Relaxed structures: Al6Si5

In Al6Si5, every Al atom was replaced by Ga, In or Tl. Each began in the structure of Al6Si5, and the atoms and the lattice relaxed within its symmetry.

Al6Si5 (R-3c), relaxed in revPBE0:
{"group": "R-3c", "cell": {"a": 11.307, "c": 11.502}, "sites": [["Al", "36f", 0.0753, 0.2382, 0.9087], ["Si", "12c", 0, 0, 0.1466], ["Si", "18e", 0, 0.3512, 0.75]]}

Ga6Si5 (R-3c), relaxed in PBEsol:
{"group": "R-3c", "cell": {"a": 11.223, "c": 11.276}, "sites": [["Ga", "36f", 0.0774, 0.2383, 0.907], ["Si", "12c", 0, 0, 0.1458], ["Si", "18e", 0, 0.356, 0.75]]}

Ga6Si5 (R-3c), relaxed in r2SCAN+D3(BJ)-ATM:
{"group": "R-3c", "cell": {"a": 11.22, "c": 11.289}, "sites": [["Ga", "36f", 0.0787, 0.2388, 0.9071], ["Si", "12c", 0, 0, 0.1466], ["Si", "18e", 0, 0.3556, 0.75]]}

Ga6Si5 (R-3c), relaxed in HSE06:
{"group": "R-3c", "cell": {"a": 11.292, "c": 11.34}, "sites": [["Ga", "36f", 0.0776, 0.2381, 0.9068], ["Si", "12c", 0, 0, 0.1466], ["Si", "18e", 0, 0.3566, 0.75]]}

In6Si5 (R-3c), relaxed in PBEsol:
{"group": "R-3c", "cell": {"a": 12.155, "c": 12.097}, "sites": [["In", "36f", 0.0712, 0.2332, 0.9075], ["Si", "12c", 0, 0, 0.1531], ["Si", "18e", 0, 0.3524, 0.75]]}

In6Si5 (R-3c), relaxed in r2SCAN+D3(BJ)-ATM:
{"group": "R-3c", "cell": {"a": 12.177, "c": 12.138}, "sites": [["In", "36f", 0.0717, 0.2334, 0.9074], ["Si", "12c", 0, 0, 0.1538], ["Si", "18e", 0, 0.3521, 0.75]]}

In6Si5 (R-3c), relaxed in revPBE0:
{"group": "R-3c", "cell": {"a": 12.265, "c": 12.198}, "sites": [["In", "36f", 0.0708, 0.2329, 0.9064], ["Si", "12c", 0, 0, 0.1535], ["Si", "18e", 0, 0.3535, 0.75]]}

In6Si5 (R-3c), relaxed in HSE06:
{"group": "R-3c", "cell": {"a": 12.223, "c": 12.155}, "sites": [["In", "36f", 0.071, 0.233, 0.9067], ["Si", "12c", 0, 0, 0.1534], ["Si", "18e", 0, 0.3532, 0.75]]}

Tl6Si5 (R-3c), relaxed in PBEsol:
{"group": "R-3c", "cell": {"a": 12.497, "c": 12.269}, "sites": [["Si", "12c", 0, 0, 0.1554], ["Si", "18e", 0, 0.3512, 0.75], ["Tl", "36f", 0.0687, 0.2301, 0.9083]]}

Tl6Si5 (R-3c), relaxed in r2SCAN+D3(BJ)-ATM:
{"group": "R-3c", "cell": {"a": 12.526, "c": 12.332}, "sites": [["Si", "12c", 0, 0, 0.1563], ["Si", "18e", 0, 0.3518, 0.75], ["Tl", "36f", 0.0685, 0.2301, 0.9078]]}

Tl6Si5 (R-3c), relaxed in HSE06:
{"group": "R-3c", "cell": {"a": 12.563, "c": 12.318}, "sites": [["Si", "12c", 0, 0, 0.1555], ["Si", "18e", 0, 0.3526, 0.75], ["Tl", "36f", 0.0682, 0.23, 0.907]]}

Ga6Si5 (R-3c), held on the lattice of Al6Si5, relaxed in r2SCAN:
{"group": "R-3c", "cell": {"a": 11.302, "c": 11.496}, "sites": [["Ga", "36f", 0.0787, 0.239, 0.9073], ["Si", "12c", 0, 0, 0.1476], ["Si", "18e", 0, 0.3553, 0.75]]}

Ga6Si5 (R-3c), held on the lattice of Al6Si5, relaxed in PBEsol:
{"group": "R-3c", "cell": {"a": 11.251, "c": 11.463}, "sites": [["Ga", "36f", 0.0771, 0.2387, 0.9073], ["Si", "12c", 0, 0, 0.1469], ["Si", "18e", 0, 0.3557, 0.75]]}

Ga6Si5 (R-3c), held on the lattice of Al6Si5, relaxed in r2SCAN+D3(BJ)-ATM:
{"group": "R-3c", "cell": {"a": 11.253, "c": 11.457}, "sites": [["Ga", "36f", 0.0786, 0.239, 0.9073], ["Si", "12c", 0, 0, 0.1475], ["Si", "18e", 0, 0.3554, 0.75]]}

Ga6Si5 (R-3c), held on the lattice of Al6Si5, relaxed in HSE06:
{"group": "R-3c", "cell": {"a": 11.283, "c": 11.473}, "sites": [["Ga", "36f", 0.0775, 0.2385, 0.907], ["Si", "12c", 0, 0, 0.1474], ["Si", "18e", 0, 0.3566, 0.75]]}
